Relaxed structures: Ti3IrSi4

A uniaxial stress strained Ti3IrSi4 along [100]. Positive strain is tensile. Indices refer to the conventional cell of the ordered crystal (Pm). The atoms and the rest of the lattice relaxed, so that the only stress is the imposed one.

Ti3IrSi4 (Pm), -0.75% uniaxial strain along [100], relaxed in r2SCAN:
{"group": "Pm", "cell": {"a": 4.874, "b": 3.765, "c": 6.234, "beta": 91.59}, "sites": [["Ir", "1b", 0.1255, 0.5, 0.826], ["Si", "1a", 0.1444, 0, 0.5585], ["Si", "1a", 0.3445, 0, 0.0315], ["Si", "1b", 0.648, 0.5, 0.9483], ["Si", "1b", 0.8614, 0.5, 0.4568], ["Ti", "1a", 0.6398, 0, 0.6752], ["Ti", "1a", 0.8602, 0, 0.1797], ["Ti", "1b", 0.3761, 0.5, 0.324]]}

Ti3IrSi4 (Pm), -0.75% uniaxial strain along [100], relaxed in LDA:
{"group": "Pm", "cell": {"a": 4.821, "b": 3.742, "c": 6.105, "beta": 91.41}, "sites": [["Ir", "1b", 0.1289, 0.5, 0.8246], ["Si", "1a", 0.145, 0, 0.5568], ["Si", "1a", 0.345, 0, 0.0346], ["Si", "1b", 0.6507, 0.5, 0.9496], ["Si", "1b", 0.8576, 0.5, 0.4543], ["Ti", "1a", 0.6395, 0, 0.6754], ["Ti", "1a", 0.8604, 0, 0.1784], ["Ti", "1b", 0.3728, 0.5, 0.3262]]}

Ti3IrSi4 (Pm), -0.75% uniaxial strain along [100], relaxed in r2SCAN+D3(BJ)-ATM:
{"group": "Pm", "cell": {"a": 4.859, "b": 3.754, "c": 6.201, "beta": 91.55}, "sites": [["Ir", "1b", 0.1261, 0.5, 0.826], ["Si", "1a", 0.1443, 0, 0.5579], ["Si", "1a", 0.345, 0, 0.0322], ["Si", "1b", 0.6481, 0.5, 0.9484], ["Si", "1b", 0.861, 0.5, 0.4565], ["Ti", "1a", 0.6395, 0, 0.6751], ["Ti", "1a", 0.8603, 0, 0.1793], ["Ti", "1b", 0.3757, 0.5, 0.3246]]}

Ti3IrSi4 (Pm), -1.5% uniaxial strain along [100], relaxed in r2SCAN:
{"group": "Pm", "cell": {"a": 4.838, "b": 3.771, "c": 6.256, "beta": 91.52}, "sites": [["Ir", "1b", 0.1262, 0.5, 0.8251], ["Si", "1a", 0.1447, 0, 0.5575], ["Si", "1a", 0.3443, 0, 0.0311], ["Si", "1b", 0.6477, 0.5, 0.9493], ["Si", "1b", 0.8611, 0.5, 0.4571], ["Ti", "1a", 0.6402, 0, 0.676], ["Ti", "1a", 0.8601, 0, 0.181], ["Ti", "1b", 0.3758, 0.5, 0.3227]]}

Ti3IrSi4 (Pm), -1.5% uniaxial strain along [100], relaxed in LDA:
{"group": "Pm", "cell": {"a": 4.785, "b": 3.748, "c": 6.125, "beta": 91.33}, "sites": [["Ir", "1b", 0.1297, 0.5, 0.8235], ["Si", "1a", 0.1453, 0, 0.5559], ["Si", "1a", 0.3448, 0, 0.0342], ["Si", "1b", 0.6505, 0.5, 0.9507], ["Si", "1b", 0.8572, 0.5, 0.4547], ["Ti", "1a", 0.6399, 0, 0.6762], ["Ti", "1a", 0.8602, 0, 0.1798], ["Ti", "1b", 0.3725, 0.5, 0.3251]]}

Ti3IrSi4 (Pm), -1.5% uniaxial strain along [100], relaxed in r2SCAN+D3(BJ)-ATM:
{"group": "Pm", "cell": {"a": 4.823, "b": 3.76, "c": 6.222, "beta": 91.49}, "sites": [["Ir", "1b", 0.1267, 0.5, 0.8251], ["Si", "1a", 0.1446, 0, 0.5569], ["Si", "1a", 0.3447, 0, 0.0318], ["Si", "1b", 0.6479, 0.5, 0.9494], ["Si", "1b", 0.8606, 0.5, 0.4569], ["Ti", "1a", 0.6399, 0, 0.6759], ["Ti", "1a", 0.8602, 0, 0.1806], ["Ti", "1b", 0.3754, 0.5, 0.3234]]}

Ti3IrSi4 (Pm), -2.25% uniaxial strain along [100], relaxed in r2SCAN:
{"group": "Pm", "cell": {"a": 4.801, "b": 3.776, "c": 6.279, "beta": 91.48}, "sites": [["Ir", "1b", 0.1267, 0.5, 0.8245], ["Si", "1a", 0.1452, 0, 0.5566], ["Si", "1a", 0.3439, 0, 0.0304], ["Si", "1b", 0.6475, 0.5, 0.9503], ["Si", "1b", 0.8607, 0.5, 0.4576], ["Ti", "1a", 0.6407, 0, 0.6769], ["Ti", "1a", 0.8599, 0, 0.1826], ["Ti", "1b", 0.3755, 0.5, 0.3211]]}

Ti3IrSi4 (Pm), -2.25% uniaxial strain along [100], relaxed in LDA:
{"group": "Pm", "cell": {"a": 4.748, "b": 3.753, "c": 6.146, "beta": 91.28}, "sites": [["Ir", "1b", 0.1304, 0.5, 0.8226], ["Si", "1a", 0.1457, 0, 0.5549], ["Si", "1a", 0.3444, 0, 0.0336], ["Si", "1b", 0.6504, 0.5, 0.9517], ["Si", "1b", 0.8568, 0.5, 0.4552], ["Ti", "1a", 0.6403, 0, 0.6772], ["Ti", "1a", 0.8599, 0, 0.1812], ["Ti", "1b", 0.3721, 0.5, 0.3237]]}

Ti3IrSi4 (Pm), -2.25% uniaxial strain along [100], relaxed in r2SCAN+D3(BJ)-ATM:
{"group": "Pm", "cell": {"a": 4.786, "b": 3.765, "c": 6.245, "beta": 91.44}, "sites": [["Ir", "1b", 0.1273, 0.5, 0.8244], ["Si", "1a", 0.1451, 0, 0.5559], ["Si", "1a", 0.3444, 0, 0.0311], ["Si", "1b", 0.6477, 0.5, 0.9503], ["Si", "1b", 0.8602, 0.5, 0.4574], ["Ti", "1a", 0.6403, 0, 0.6768], ["Ti", "1a", 0.86, 0, 0.1822], ["Ti", "1b", 0.3751, 0.5, 0.3218]]}

Ti3IrSi4 (Pm), -2.25% uniaxial strain along [100], other dimensions held, relaxed in r2SCAN:
{"group": "Pm", "cell": {"a": 4.801, "b": 3.759, "c": 6.213, "beta": 91.6}, "sites": [["Ir", "1b", 0.127, 0.5, 0.8247], ["Si", "1a", 0.1448, 0, 0.5564], ["Si", "1a", 0.3449, 0, 0.0317], ["Si", "1b", 0.6477, 0.5, 0.95], ["Si", "1b", 0.8603, 0.5, 0.4569], ["Ti", "1a", 0.6402, 0, 0.6762], ["Ti", "1a", 0.8605, 0, 0.181], ["Ti", "1b", 0.3746, 0.5, 0.323]]}

Ti3IrSi4 (Pm), -2.25% uniaxial strain along [100], other dimensions held, relaxed in LDA:
{"group": "Pm", "cell": {"a": 4.748, "b": 3.737, "c": 6.086, "beta": 91.46}, "sites": [["Ir", "1b", 0.1303, 0.5, 0.8236], ["Si", "1a", 0.1455, 0, 0.5547], ["Si", "1a", 0.3454, 0, 0.0347], ["Si", "1b", 0.6503, 0.5, 0.9514], ["Si", "1b", 0.8563, 0.5, 0.4546], ["Ti", "1a", 0.6402, 0, 0.6766], ["Ti", "1a", 0.8606, 0, 0.1799], ["Ti", "1b", 0.3712, 0.5, 0.3245]]}

Ti3IrSi4 (Pm), -2.25% uniaxial strain along [100], other dimensions held, relaxed in r2SCAN+D3(BJ)-ATM:
{"group": "Pm", "cell": {"a": 4.786, "b": 3.749, "c": 6.183, "beta": 91.59}, "sites": [["Ir", "1b", 0.1274, 0.5, 0.8248], ["Si", "1a", 0.1448, 0, 0.5559], ["Si", "1a", 0.3454, 0, 0.0324], ["Si", "1b", 0.6477, 0.5, 0.9501], ["Si", "1b", 0.8598, 0.5, 0.4567], ["Ti", "1a", 0.6401, 0, 0.6762], ["Ti", "1a", 0.8606, 0, 0.1807], ["Ti", "1b", 0.3743, 0.5, 0.3233]]}
